Relaxed structures: Ba2Al7Ge

One point defect at a time was put into Ba2Al7Ge: Al vacancy (site 4 of 5); Ge vacancy; C interstitial. The perfect cell has 40 atoms. Its lattice was held, and the atoms relaxed.

Ba2Al7Ge (P-4m2), relaxed in r2SCAN+SOC:
{"group": "P-4m2", "cell": {"a": 4.621, "c": 11.057}, "sites": [["Al", "1a", 0, 0, 0], ["Al", "1b", 0.5, 0.5, 0], ["Al", "1c", 0.5, 0.5, 0.5], ["Al", "2g", 0, 0.5, 0.624], ["Al", "2g", 0, 0.5, 0.8688], ["Ba", "2g", 0, 0.5, 0.2535], ["Ge", "1d", 0, 0, 0.5]]}

A neutral Al vacancy (site 4 of 5) in Ba2Al7Ge (P-4m2), 40-atom cell, relaxed in r2SCAN:
39
Lattice="0 9.2409 0 -9.2409 0 0 4.6204 4.6204 11.0584" pbc="T T T"
Al -4.62 4.623 0.023
Al -6.936 6.931 0.018
Al -2.305 6.931 0.018
Al -4.62 9.238 0.023
Al -6.941 4.612 1.454
Al -2.3 4.612 1.454
Al -6.941 9.249 1.454
Al -2.3 9.249 1.454
Ba 0 2.31 2.745
Ba -4.62 6.931 2.749
Ba -4.62 2.31 2.826
Ba 0 6.931 2.832
Al -6.966 4.597 4.161
Al -2.275 4.597 4.161
Al -6.966 9.265 4.161
Al -2.275 9.265 4.161
Ge -4.62 4.631 5.487
Al -6.933 6.931 5.509
Al -2.308 6.931 5.509
Ge -4.62 9.23 5.487
Ge 0 4.499 5.585
Ge 0 9.362 5.585
Al -2.103 11.551 5.598
Al 2.103 11.551 5.598
Al -4.62 11.551 6.834
Al -4.62 6.931 6.891
Al 0 6.931 6.862
Ba -2.286 4.607 8.252
Ba 2.286 4.607 8.252
Ba -2.286 9.254 8.252
Ba 2.286 9.254 8.252
Al -4.62 6.931 9.583
Al 0 6.931 9.605
Al -4.62 11.551 9.584
Al 0 11.551 9.665
Al -4.62 4.614 11.038
Al -2.31 6.931 11.049
Al 2.31 6.931 11.049
Al -4.62 9.247 11.038

A neutral Al vacancy (site 4 of 5) in Ba2Al7Ge (P-4m2), 40-atom cell, relaxed in PBEsol:
39
Lattice="0 9.1394 0 -9.1394 0 0 4.5697 4.5697 10.9702" pbc="T T T"
Al -6.857 4.569 1.452
Al -2.282 4.569 1.452
Al -6.857 9.14 1.452
Al -2.282 9.14 1.452
Ba 0 2.285 2.707
Ba -4.57 6.855 2.737
Ba -4.57 2.285 2.815
Ba 0 6.855 2.82
Al -6.892 4.53 4.126
Al -2.247 4.53 4.126
Al -6.892 9.179 4.126
Al -2.247 9.179 4.126
Ge -4.57 4.59 5.446
Ge -4.57 9.119 5.446
Al -6.85 6.855 5.459
Al -2.289 6.855 5.459
Ge 0 4.409 5.571
Ge 0 9.3 5.571
Al -1.984 11.424 5.622
Al 1.984 11.424 5.622
Al 0 6.855 6.814
Al -4.57 11.424 6.763
Al -4.57 6.855 6.857
Ba -2.282 4.578 8.195
Ba 2.282 4.578 8.195
Ba -2.282 9.131 8.195
Ba 2.282 9.131 8.195
Al 0 11.424 9.422
Al -4.57 6.855 9.517
Al 0 6.855 9.513
Al -4.57 11.424 9.478
Al -2.274 6.855 10.968
Al 2.274 6.855 10.968
Al -4.57 9.161 10.955
Al 0 9.173 10.965
Al -2.266 11.424 10.961
Al 2.266 11.424 10.961
Al -4.57 13.687 10.955
Al 0 13.675 10.965

A neutral Al vacancy (site 4 of 5) in Ba2Al7Ge (P-4m2), 40-atom cell, relaxed in r2SCAN+SOC:
39
Lattice="0 9.2429 0 -9.2429 0 0 4.6215 4.6215 11.0572" pbc="T T T"
Al -4.621 4.624 0.023
Al -6.936 6.932 0.018
Al -2.306 6.932 0.018
Al -4.621 9.24 0.023
Al -6.943 4.613 1.454
Al -2.3 4.613 1.454
Al -6.943 9.252 1.454
Al -2.3 9.252 1.454
Ba 0 2.311 2.746
Ba -4.621 6.932 2.75
Ba -4.621 2.311 2.823
Ba 0 6.932 2.83
Al -6.967 4.598 4.16
Al -2.276 4.598 4.16
Al -6.967 9.266 4.16
Al -2.276 9.266 4.16
Ge -4.621 4.63 5.486
Al -6.936 6.932 5.508
Al -2.307 6.932 5.508
Ge -4.621 9.234 5.486
Ge 0 4.504 5.584
Ge 0 9.36 5.584
Al -2.108 11.554 5.596
Al 2.108 11.554 5.596
Al -4.621 11.554 6.836
Al -4.621 6.932 6.888
Al 0 6.932 6.864
Ba -2.286 4.608 8.251
Ba 2.286 4.608 8.251
Ba -2.286 9.257 8.251
Ba 2.286 9.257 8.251
Al -4.621 6.932 9.58
Al 0 6.932 9.605
Al -4.621 11.554 9.585
Al 0 11.554 9.665
Al -4.621 4.617 11.037
Al -2.312 6.932 11.047
Al 2.312 6.932 11.047
Al -4.621 9.247 11.037

A neutral Ge vacancy in Ba2Al7Ge (P-4m2), 40-atom cell, relaxed in r2SCAN:
{"group": "I-4m2", "cell": {"a": 9.241, "c": 22.117}, "sites": [["Al", "2c", 0, 0.5, 0.25], ["Al", "2d", 0, 0.5, 0.75], ["Al", "4e", 0, 0, 0.2495], ["Al", "8g", 0.2478, 0.2478, 0], ["Al", "8h", 0.2496, 0.2504, 0.75], ["Al", "8i", 0, 0.2498, 0.5616], ["Al", "8i", 0, 0.2502, 0.6843], ["Al", "8i", 0, 0.2505, 0.1837], ["Al", "8i", 0, 0.2537, 0.0603], ["Ba", "8i", 0, 0.2483, 0.3761], ["Ba", "8i", 0, 0.2512, 0.8785], ["Ge", "2b", 0, 0, 0.5], ["Ge", "4f", 0, 0.5, 0.5005]]}

A neutral Ge vacancy in Ba2Al7Ge (P-4m2), 40-atom cell, relaxed in PBEsol:
{"group": "I-4m2", "cell": {"a": 9.139, "c": 21.94}, "sites": [["Al", "2a", 0, 0, 0], ["Al", "2b", 0, 0, 0.5], ["Al", "4f", 0, 0.5, 0.5006], ["Al", "8g", 0.2498, 0.2498, 0], ["Al", "8h", 0.2496, 0.2504, 0.75], ["Al", "8i", 0, 0.25, 0.9326], ["Al", "8i", 0, 0.2501, 0.3126], ["Al", "8i", 0, 0.2503, 0.434], ["Al", "8i", 0, 0.253, 0.8098], ["Ba", "8i", 0, 0.2477, 0.6281], ["Ba", "8i", 0, 0.2508, 0.1262], ["Ge", "2c", 0, 0.5, 0.25], ["Ge", "4e", 0, 0, 0.2498]]}

A neutral Ge vacancy in Ba2Al7Ge (P-4m2), 40-atom cell, relaxed in r2SCAN+SOC:
{"group": "I-4m2", "cell": {"a": 9.243, "c": 22.114}, "sites": [["Al", "2c", 0, 0.5, 0.25], ["Al", "2d", 0, 0.5, 0.75], ["Al", "4e", 0, 0, 0.2495], ["Al", "8g", 0.2478, 0.2478, 0], ["Al", "8h", 0.2496, 0.2504, 0.75], ["Al", "8i", 0, 0.2498, 0.5616], ["Al", "8i", 0, 0.2502, 0.6843], ["Al", "8i", 0, 0.2505, 0.1837], ["Al", "8i", 0, 0.2537, 0.0603], ["Ba", "8i", 0, 0.2483, 0.3761], ["Ba", "8i", 0, 0.2512, 0.8785], ["Ge", "2b", 0, 0, 0.5], ["Ge", "4f", 0, 0.5, 0.5005]]}

A neutral C interstitial in Ba2Al7Ge (P-4m2), 40-atom cell, relaxed in r2SCAN:
41
Lattice="0 9.2409 0 -9.2409 0 0 4.6204 4.6204 11.0584" pbc="T T T"
Al -2.307 4.634 1.155
Al -7.01 9.179 1.387
Al -6.911 4.548 1.517
Al -2.398 9.275 1.516
Ba -0.047 6.899 2.639
Ba -4.594 2.353 2.744
Ba 0.001 2.286 2.878
Ba -4.658 6.951 2.875
Al -2.278 4.656 4.032
Al -6.953 9.24 4.08
Al -6.918 4.618 4.208
Al -2.335 9.264 4.212
Al -2.379 2.396 5.512
Ge -4.548 4.565 5.512
Ge -0.046 4.714 5.504
Al -2.245 6.895 5.499
Al 2.271 6.986 5.512
Ge 0.041 9.216 5.512
Ge -4.697 9.303 5.52
Al -6.879 11.503 5.525
Al -4.602 6.934 6.816
Al -0.006 11.592 6.812
Al 0.017 6.969 6.944
Al -4.64 11.535 6.992
Ba 2.306 4.674 8.149
Ba -2.27 9.257 8.146
Ba -2.336 4.611 8.28
Ba 2.358 9.304 8.385
Al -4.532 6.927 9.507
Al -0.018 11.655 9.508
Al 0.078 7.026 9.637
Al -4.617 11.564 9.869
Al -0.049 4.686 11.041
Al 2.462 6.823 11.026
Al -2.263 6.9 11.041
Al -4.409 9.046 11.041
Al -0.126 9.404 11.026
C 3.466 10.412 11.041
Al 2.1 11.778 11.041
Al 4.473 4.763 11.056
Al -2.187 11.416 11.056

A neutral C interstitial in Ba2Al7Ge (P-4m2), 40-atom cell, relaxed in PBEsol:
41
Lattice="0 9.1394 0 -9.1394 0 0 4.5697 4.5697 10.9702" pbc="T T T"
Al -0.143 0.14 -0.001
Al -2.284 4.581 1.164
Al -6.928 9.082 1.374
Al -6.828 4.505 1.532
Al -2.364 9.181 1.533
Ba -0.047 6.823 2.603
Ba -4.544 2.327 2.712
Ba 0.005 2.26 2.857
Ba -4.608 6.879 2.855
Al -2.258 4.601 3.957
Al -6.871 9.143 4.02
Al -6.844 4.569 4.18
Al -2.305 9.161 4.186
Al -2.366 2.382 5.468
Ge -4.489 4.505 5.468
Ge -0.061 4.666 5.456
Al -2.214 6.802 5.45
Al 2.234 6.921 5.468
Ge 0.054 9.102 5.468
Ge -4.65 9.217 5.48
Al -6.786 11.369 5.486
Al -0.005 11.461 6.75
Al -4.553 6.86 6.756
Al 0.012 6.887 6.916
Al -4.585 11.413 6.979
Ba 2.276 4.624 8.081
Ba -2.244 9.151 8.079
Ba -2.311 4.56 8.224
Ba 2.333 9.203 8.333
Al -4.489 6.844 9.404
Al -0.026 11.519 9.403
Al 0.073 6.944 9.562
Al -4.565 11.44 9.772
Al 2.431 6.749 10.937
Al -0.124 9.298 10.937
Al -0.036 4.622 10.953
Al -2.249 6.834 10.953
Al -4.346 8.932 10.953
C 3.427 10.298 10.953
Al -2.163 11.294 10.969
Al 2.06 11.665 10.953

A neutral C interstitial in Ba2Al7Ge (P-4m2), 40-atom cell, relaxed in r2SCAN+SOC:
41
Lattice="0 9.2429 0 -9.2429 0 0 4.6215 4.6215 11.0572" pbc="T T T"
Al -2.308 4.635 1.156
Al -7.013 9.18 1.386
Al -6.912 4.548 1.517
Al -2.4 9.278 1.516
Ba -0.047 6.901 2.639
Ba -4.595 2.353 2.744
Ba 0.001 2.287 2.877
Ba -4.659 6.952 2.875
Al -2.278 4.657 4.032
Al -6.954 9.242 4.079
Al -6.921 4.619 4.207
Al -2.335 9.266 4.212
Al -2.379 2.396 5.511
Ge -4.55 4.566 5.511
Ge -0.045 4.714 5.505
Al -2.246 6.897 5.498
Al 2.271 6.988 5.511
Ge 0.042 9.218 5.511
Ge -4.698 9.304 5.518
Al -6.881 11.505 5.525
Al -4.603 6.937 6.816
Al -0.007 11.594 6.811
Al 0.017 6.971 6.944
Al -4.641 11.537 6.991
Ba 2.307 4.675 8.148
Ba -2.27 9.259 8.146
Ba -2.337 4.612 8.278
Ba 2.359 9.306 8.384
Al -4.532 6.928 9.506
Al -0.019 11.659 9.507
Al 0.079 7.029 9.637
Al -4.618 11.567 9.867
Al -0.05 4.688 11.04
Al 2.463 6.825 11.025
Al -2.263 6.901 11.04
Al -4.41 9.048 11.04
Al -0.126 9.407 11.025
C 3.467 10.414 11.04
Al 2.1 11.781 11.04
Al 4.473 4.763 11.055
Al -2.188 11.418 11.055
